Relaxed structures: Ni3N

Films of Ni3N with (11-20) faces were cut to different thicknesses. Each has the bulk's composition, and bare surfaces. The in-plane lattice was held at the bulk's, and all atoms relaxed.

The (11-20) surface of Ni3N (P6322), 6.9 Å film, relaxed in PBE (Quantum ESPRESSO):
24
Lattice="4.2995 0 0 0 7.989 0 0 0 19.1878" pbc="T T F"
Ni 2.15 0 6.692
Ni 2.153 2.767 6.78
Ni 2.146 5.222 6.78
N 3.206 1.386 7.21
N 1.093 6.603 7.21
Ni 0 0 7.925
Ni 0.031 2.632 8.014
Ni 4.269 5.357 8.014
Ni 2.184 1.274 8.868
Ni 2.15 3.994 8.896
Ni 2.115 6.715 8.868
N 1.075 2.612 9.594
N 3.225 5.377 9.594
Ni 4.265 1.274 10.32
Ni 0 3.994 10.292
Ni 0.035 6.715 10.32
Ni 2.119 2.632 11.174
Ni 2.18 5.357 11.174
Ni 2.15 0 11.263
N 3.243 1.386 11.978
N 1.056 6.603 11.978
Ni 4.296 2.767 12.408
Ni 0.004 5.222 12.408
Ni 0 0 12.496

The (11-20) surface of Ni3N (P6322), 9.2 Å film, relaxed in PBE (Quantum ESPRESSO):
32
Lattice="4.2995 0 0 0 7.989 0 0 0 21.4971" pbc="T T F"
Ni 2.15 0 6.691
Ni 2.155 2.768 6.771
Ni 2.144 5.221 6.771
N 3.207 1.385 7.212
N 1.092 6.604 7.212
Ni 0 0 7.923
Ni 0.029 2.638 8.01
Ni 4.27 5.351 8.01
Ni 2.174 1.29 8.856
Ni 2.15 3.994 8.885
Ni 2.126 6.699 8.856
N 1.071 2.634 9.588
N 3.228 5.355 9.588
Ni 4.292 1.304 10.345
Ni 0.007 6.685 10.345
Ni 0 3.994 10.351
Ni 2.15 0 11.146
Ni 2.142 2.691 11.152
Ni 2.157 5.298 11.152
N 3.221 1.361 11.909
N 1.078 6.628 11.909
Ni 0 0 12.612
Ni 0.024 2.704 12.641
Ni 4.275 5.285 12.641
Ni 2.179 1.356 13.487
Ni 2.121 6.633 13.487
Ni 2.15 3.994 13.574
N 1.058 2.609 14.285
N 3.242 5.38 14.285
Ni 0.006 1.227 14.726
Ni 4.294 6.762 14.726
Ni 0 3.994 14.806

The (11-20) surface of Ni3N (P6322), 11.5 Å film, relaxed in PBE (Quantum ESPRESSO):
40
Lattice="4.2995 0 0 0 7.989 0 0 0 23.8064" pbc="T T F"
Ni 2.15 0 6.687
Ni 2.157 2.769 6.773
Ni 2.142 5.22 6.773
N 3.208 1.385 7.213
N 1.091 6.604 7.213
Ni 0 0 7.921
Ni 0.031 2.64 8.011
Ni 4.269 5.349 8.011
Ni 2.174 1.293 8.855
Ni 2.15 3.994 8.887
Ni 2.125 6.696 8.855
N 1.069 2.635 9.589
N 3.23 5.354 9.589
Ni 4.29 1.3 10.346
Ni 0.009 6.689 10.346
Ni 0 3.994 10.363
Ni 2.15 0 11.127
Ni 2.151 2.673 11.143
Ni 2.149 5.316 11.143
N 3.225 1.334 11.903
N 1.075 6.655 11.903
Ni 0 0 12.679
Ni 4.299 2.673 12.664
Ni 0.001 5.316 12.664
Ni 2.15 3.994 13.443
Ni 2.159 1.3 13.46
Ni 2.14 6.689 13.46
N 1.081 2.635 14.217
N 3.219 5.354 14.217
Ni 0 3.994 14.919
Ni 4.275 1.293 14.952
Ni 0.025 6.696 14.952
Ni 2.119 2.64 15.796
Ni 2.18 5.349 15.796
Ni 2.15 0 15.886
N 3.241 1.385 16.594
N 1.058 6.604 16.594
Ni 4.292 2.769 17.033
Ni 0.007 5.22 17.033
Ni 0 0 17.119
